Relaxed structures: Ge3Si11

One point defect at a time was put into Ge3Si11: Si vacancy (site 7 of 11); Ge vacancy (next to 4 Ge); Ge vacancy (next to 3 Ge and 1 Si). The perfect cell has 42 atoms. Its lattice was held, and the atoms relaxed.

A neutral Si vacancy (site 7 of 11) in Ge3Si11 (R3m), 42-atom cell, relaxed in PBEsol (VASP):
41
Lattice="-5.8163 -3.3581 0 5.8163 -3.3581 0 1.9388 1.1194 22.1388" pbc="T T T"
Si -0.003 -2.257 0.86
Si -3.869 -2.234 0.859
Si 3.86 -2.233 0.86
Si -1.918 -1.107 1.646
Si -0.004 -4.511 1.651
Si 1.908 -1.106 1.651
Si -0.007 -4.528 4.037
Si -1.908 -1.101 4.03
Si 1.892 -1.1 4.037
Si -1.945 -3.361 4.725
Si 1.933 -3.362 4.725
Si -0.012 -0.007 5.019
Si -1.935 -3.355 7.064
Si 1.943 -3.356 7.064
Ge -4.148 -2.395 7.605
Ge 4.167 -2.401 7.585
Ge 0.004 -1.907 7.585
Ge -3.898 -2.251 10.1
Ge 3.912 -2.253 10.087
Ge 0.005 -2.202 10.087
Ge 0.003 -4.468 11.051
Ge -1.935 -1.117 11.054
Ge 1.949 -1.121 11.051
Si 0.001 -4.465 13.477
Si -1.944 -1.122 13.479
Si 1.95 -1.125 13.477
Si -1.938 -3.356 14.278
Si 1.941 -3.359 14.278
Si 0.004 0.002 14.254
Si 0.003 0.002 16.641
Si -1.94 -3.356 16.657
Si 1.94 -3.36 16.657
Si 0 -2.236 17.44
Si 3.88 -2.24 17.44
Si -3.879 -2.239 17.456
Si -3.88 -2.24 19.84
Si -0.002 -2.238 19.818
Si 3.877 -2.24 19.818
Si -0.009 -4.473 20.618
Si -1.934 -1.117 20.617
Si 1.938 -1.129 20.618

A neutral Ge vacancy (next to 4 Ge) in Ge3Si11 (R3m), 42-atom cell, spin-polarized, relaxed in PBEsol (VASP):
41
Lattice="-5.8163 -3.3581 0 5.8163 -3.3581 0 1.9388 1.1194 22.1388" pbc="T T T"
Si -3.88 -2.242 0.788
Si -0.005 -2.242 0.803
Si 3.874 -2.239 0.788
Si -0.003 -4.486 1.585
Si 3.868 -4.475 1.585
Si 1.938 -1.12 1.583
Si -0.006 -4.492 3.965
Si 3.862 -4.475 3.965
Si 1.939 -1.119 3.964
Si -1.93 -3.353 4.746
Si 1.914 -3.352 4.755
Si -0.007 -0.025 4.755
Si -1.945 -3.362 7.123
Si 1.919 -3.36 7.136
Si -0.012 -0.016 7.136
Ge -3.887 -2.246 7.928
Ge 3.866 -2.243 7.928
Ge -0.018 -2.249 8.026
Ge -3.869 -2.238 10.391
Ge 3.883 -2.231 10.391
Ge 0.014 -4.027 10.967
Ge -1.542 -1.332 10.967
Ge 1.57 -1.332 10.989
Si 0.01 -4.437 13.419
Si -1.899 -1.13 13.419
Si 1.92 -1.13 13.43
Si -1.939 -3.358 14.209
Si 1.961 -3.361 14.211
Si 5.825 -3.338 14.211
Si -1.944 -3.361 16.593
Si 1.953 -3.364 16.594
Si 5.819 -3.343 16.594
Si -3.874 -2.238 17.393
Si 0.005 -2.236 17.362
Si 3.88 -2.236 17.393
Si 0.002 -2.238 19.749
Si -3.876 -2.24 19.769
Si 3.877 -2.237 19.769
Si 0 -4.474 20.55
Si -1.936 -1.121 20.55
Si 1.937 -1.121 20.561

A neutral Ge vacancy (next to 3 Ge and 1 Si) in Ge3Si11 (R3m), 42-atom cell, spin-polarized, relaxed in PBEsol (VASP):
41
Lattice="-5.8163 -3.3581 0 5.8163 -3.3581 0 1.9388 1.1194 22.1388" pbc="T T T"
Si 1.885 -5.623 0.763
Si -0.052 -2.268 0.763
Si 3.822 -2.268 0.778
Si -0.051 -4.504 1.558
Si -1.992 -1.154 1.56
Si 1.879 -1.143 1.56
Si -0.051 -4.504 3.939
Si -1.995 -1.16 3.941
Si 1.873 -1.143 3.941
Si -1.997 -3.409 4.731
Si 1.897 -3.379 4.721
Si 5.741 -3.378 4.731
Si -2.002 -3.4 7.112
Si 1.88 -3.389 7.098
Si 5.746 -3.387 7.112
Ge 1.876 -5.627 7.905
Ge -0.06 -2.273 7.905
Ge 3.807 -2.276 8.001
Ge 1.893 -5.615 10.368
Ge -0.042 -2.265 10.368
Ge 3.841 -4.052 10.94
Ge 2.286 -1.359 10.94
Ge -0.42 -4.717 10.967
Si -0.069 -4.514 13.407
Si 3.838 -4.463 13.393
Si 1.929 -1.156 13.393
Si -1.981 -3.363 14.185
Si 1.888 -3.384 14.184
Si -0.028 -0.029 14.185
Si -1.987 -3.368 16.569
Si 1.884 -3.387 16.568
Si -0.036 -0.032 16.569
Si 3.832 -2.262 17.337
Si 1.891 -5.619 17.368
Si -0.046 -2.264 17.368
Si 1.888 -5.621 19.744
Si -0.049 -2.266 19.744
Si 3.829 -2.264 19.724
Si -0.053 -4.505 20.536
Si 3.827 -4.5 20.525
Si 1.891 -1.147 20.525
